Relaxed structures from a DFT study of Ga on Sb's site in Sb2Te3 (R-3m)

They can include metastable forms and reference structures, such as a clean host or a free molecule. Learned potentials proposed many of the starting structures, and made any amorphous part.

A periodic cell (GaSb19Te30, charge -2), relaxed in HSE06:
50
Lattice="10.7161 -3.7122 0 -4.2864 2.4748 -10.3073 0 14.8487 0" pbc="T T T"
Ga 2.164 1.248 -8.378
Sb -2.143 8.661 -8.358
Sb 2.147 8.666 -8.362
Sb 6.427 8.652 -8.356
Sb 6.384 1.2 -8.319
Sb 0.043 4.887 -8.324
Sb 4.245 4.894 -8.347
Sb 4.291 12.44 -8.31
Sb 0.022 12.454 -8.323
Sb -2.082 16.047 -8.331
Te 4.273 0.017 -6.672
Te -2.137 3.712 -6.674
Te 2.123 3.717 -6.695
Te 6.394 3.708 -6.678
Te -0.015 7.44 -6.688
Te 4.266 7.422 -6.692
Te -2.17 11.136 -6.682
Te 6.423 11.143 -6.681
Te 2.13 11.184 -6.661
Te -0.002 14.881 -6.684
Te 6.452 -1.248 -3.668
Te 0.016 9.887 -3.659
Te 8.589 9.879 -3.658
Te 2.153 13.609 -3.662
Te 0.027 2.469 -3.648
Te 4.279 2.473 -3.642
Te 8.589 2.469 -3.64
Te 2.153 6.18 -3.641
Te 6.442 6.191 -3.63
Te 4.311 9.876 -3.647
Sb 8.595 -2.459 -1.982
Sb 6.434 1.236 -1.991
Sb 4.261 4.98 -1.968
Sb 8.537 4.975 -1.98
Sb 2.117 8.628 -1.981
Sb -0.007 12.402 -1.999
Sb 4.296 12.38 -1.972
Sb 2.193 1.219 -1.904
Sb -0.044 4.883 -1.89
Sb 6.414 8.754 -1.887
Te 10.705 -3.707 -0.019
Te 4.311 -0.018 -0.03
Te 8.539 -0.029 -0.026
Te 2.137 3.706 -0.021
Te 6.429 3.713 -0.008
Te 0.001 7.423 -0.013
Te 4.287 7.435 -0.001
Te 8.577 7.436 -0.009
Te 2.15 11.146 -0.01
Te 6.43 11.199 -0.012

A periodic cell (GaSb19Te30), relaxed in DD-RSH-CAM:
50
Lattice="10.7161 -3.7122 0 -4.2864 2.4748 -10.3073 0 14.8487 0" pbc="T T T"
Te 0.059 2.446 -10.271
Te 4.243 2.455 -10.305
Te -2.146 6.19 -10.273
Te 2.152 6.18 -10.294
Te 6.432 6.178 -10.292
Te 0.004 9.911 -10.293
Te 4.273 9.904 -10.305
Te 2.152 13.714 -10.271
Sb 0.029 12.379 -8.367
Sb -2.14 16.08 -8.355
Ga 2.045 1.136 -8.278
Sb 6.389 1.251 -8.303
Sb -0.012 4.915 -8.318
Sb 4.277 4.913 -8.346
Sb 2.149 8.639 -8.323
Sb -2.132 8.663 -8.295
Sb 6.442 8.654 -8.332
Sb 4.264 12.363 -8.346
Te 2.119 3.498 -6.796
Te 4.122 0.086 -6.742
Te 0.032 14.878 -6.717
Te -2.193 3.732 -6.612
Te 6.418 3.733 -6.606
Te 0.001 7.413 -6.61
Te 4.272 7.402 -6.648
Te 2.118 11.147 -6.633
Te -2.138 11.192 -6.631
Te 6.404 11.161 -6.649
Te 6.434 -1.219 -3.733
Te 0.035 2.499 -3.657
Te 8.604 2.461 -3.664
Te 6.459 6.181 -3.664
Te 0.017 9.886 -3.683
Te 4.31 9.908 -3.671
Te 8.61 9.939 -3.68
Te 2.169 13.613 -3.672
Te 4.321 2.488 -3.644
Te 2.173 6.177 -3.64
Sb 8.607 -2.432 -2.013
Sb 6.452 1.253 -1.971
Sb 4.293 4.973 -1.963
Sb 8.572 4.957 -1.971
Sb 2.141 8.66 -1.986
Sb 0.015 12.389 -1.992
Sb 4.3 12.385 -2.015
Sb 2.182 1.236 -1.915
Sb -0.03 4.935 -1.9
Sb 6.452 8.696 -1.949
Te 10.71 -3.701 -0.008
Te 2.135 11.151 -0.002

A periodic cell (GaSb19Te30, charge -1, net moment 1 μB), relaxed in DD-RSH-CAM:
50
Lattice="10.7161 -3.7122 0 -4.2864 2.4748 -10.3073 0 14.8487 0" pbc="T T T"
Te -2.146 6.188 -10.29
Te 2.149 6.182 -10.3
Te 6.429 6.181 -10.296
Te 0.003 9.915 -10.291
Te 4.283 9.909 -10.303
Te 2.146 13.694 -10.302
Ga 2.115 1.194 -8.303
Sb 6.389 1.229 -8.308
Sb 0.019 4.893 -8.316
Sb 4.262 4.904 -8.34
Sb -2.134 8.669 -8.307
Sb 2.153 8.656 -8.323
Sb 6.439 8.656 -8.328
Sb 0.029 12.421 -8.349
Sb 4.265 12.406 -8.325
Sb -2.111 16.061 -8.343
Te 4.182 0.07 -6.695
Te 2.125 3.585 -6.736
Te 4.27 7.409 -6.652
Te 6.408 11.165 -6.655
Te 0.045 14.904 -6.703
Te -2.168 3.717 -6.633
Te 6.408 3.719 -6.629
Te -0.004 7.423 -6.634
Te -2.143 11.175 -6.634
Te 2.116 11.172 -6.628
Te 6.439 -1.232 -3.726
Te 0.035 2.48 -3.65
Te 8.599 2.463 -3.655
Te 0.025 9.88 -3.688
Te 4.309 9.871 -3.676
Te 8.596 9.901 -3.698
Te 2.158 13.616 -3.677
Te 4.302 2.487 -3.645
Te 2.154 6.166 -3.638
Te 6.453 6.197 -3.641
Sb 8.591 -2.455 -2.018
Sb 6.438 1.242 -1.982
Sb 4.278 4.978 -1.965
Sb 8.566 4.964 -1.973
Sb 2.131 8.639 -1.987
Sb -0.005 12.392 -2.013
Sb 4.299 12.378 -2.008
Sb 2.194 1.226 -1.9
Sb -0.044 4.907 -1.886
Sb 6.434 8.732 -1.913
Te 10.703 -3.707 -0.014
Te 4.329 -0.029 0
Te 8.516 -0.039 -0.003
Te 2.137 11.147 -0.01

A periodic cell (GaSb19Te30, charge -2), relaxed in DD-RSH-CAM:
50
Lattice="10.7161 -3.7122 0 -4.2864 2.4748 -10.3073 0 14.8487 0" pbc="T T T"
Ga 2.163 1.25 -8.368
Sb -2.142 8.663 -8.351
Sb 2.146 8.668 -8.352
Sb 6.386 1.206 -8.312
Sb 0.039 4.891 -8.317
Sb 4.25 4.897 -8.34
Sb 6.428 8.653 -8.347
Sb 0.021 12.449 -8.315
Sb 4.288 12.437 -8.303
Sb -2.086 16.052 -8.324
Te 2.123 3.699 -6.672
Te -0.017 7.442 -6.655
Te 4.262 7.422 -6.663
Te 6.422 11.144 -6.65
Te 0.013 14.892 -6.659
Te 4.253 0.031 -6.649
Te -2.14 3.713 -6.642
Te 6.394 3.714 -6.648
Te -2.171 11.136 -6.649
Te 2.126 11.183 -6.627
Te 6.453 -1.248 -3.702
Te 0.035 2.466 -3.676
Te 4.28 2.473 -3.672
Te 8.594 2.466 -3.671
Te 2.149 6.173 -3.667
Te 6.444 6.197 -3.657
Te 0.02 9.884 -3.692
Te 4.313 9.869 -3.679
Te 8.589 9.878 -3.69
Te 2.155 13.61 -3.694
Sb 8.592 -2.461 -1.992
Sb 6.434 1.235 -1.998
Sb 4.262 4.978 -1.975
Sb 8.541 4.973 -1.988
Sb 2.117 8.628 -1.989
Sb -0.008 12.4 -2.01
Sb 4.297 12.378 -1.983
Sb 2.193 1.217 -1.912
Sb -0.041 4.885 -1.898
Sb 6.416 8.75 -1.894
Te 10.706 -3.707 -0.018
Te 4.319 -0.025 -0.026
Te 8.53 -0.035 -0.02
Te 2.138 3.705 -0.018
Te 6.429 3.712 -0.007
Te -0.003 7.423 -0.012
Te 4.287 7.438 0.001
Te 8.579 7.438 -0.008
Te 2.148 11.145 -0.011
Te 6.431 11.21 -0.007
